Monoclinic NaLi3ScNbN4 from first principles

NaLi3ScNbN4 was modelled from Li4YNbN4 (P2/m; itself made from Li2ZrN2 by substitution) by replacing Y by Sc, then replacing 25% of the Li by Na in an ordered pattern.

We optimised the atoms and lattice with plane-wave PBEsol in VASP, keeping the symmetry. For comparison we relaxed it with the machine-learned potential PET-OMat-S.

Computing times, on virtual CPUs of a shared server
Method | k-points | One run
PBEsol (VASP) | 6×9×6 | 2.1 min on 2 CPUs
PET-OMat-S | n/a | under 1 s on 1 CPU
One run is the wall time to compute the 10-atom cell from scratch, at fixed geometry with those k-points, plus any analysis of its bands, orbitals and charges, which differs between methods.

A machine-learned potential finds that this structure, once disturbed, distorts and gains at least 8 meV per atom.

{"space_group": "Pm (No. 6)", "abc_angstrom": [5.502, 3.177, 6.353], "angles": [90, 90.11, 90], "sites": [["Na", "1b", 0.1679, 0.5, 0.6041], ["Li", "1a", 0.348, 0, 0.3115], ["Li", "1a", 0.6607, 0, 0.6874], ["Li", "1b", 0.8234, 0.5, 0.3222], ["N", "1b", 0.1569, 0.5, 0.1996], ["N", "1a", 0.3191, 0, 0.8332], ["N", "1a", 0.6787, 0, 0.1996], ["N", "1b", 0.8385, 0.5, 0.8303], ["Sc", "1b", 0.5007, 0.5, 0.0098], ["Nb", "1a", 0.0059, 0, 0.0022]]}

Method | Band gap (eV) | Formation energy (eV/atom) | Volume per atom (Å³) | Harmonic-mean electron mass (m_e)
PBEsol | 0.70 | −0.953 | 11.10 | 0.464
PET-OMat-S | n/a | −0.868 | 11.46 | n/a

In PBEsol the gap is direct; the valence edge is mainly N p.

At 0 K, PET-OMat-S finds it unstable, with imaginary vibration at the zone centre (down to 195i cm⁻¹).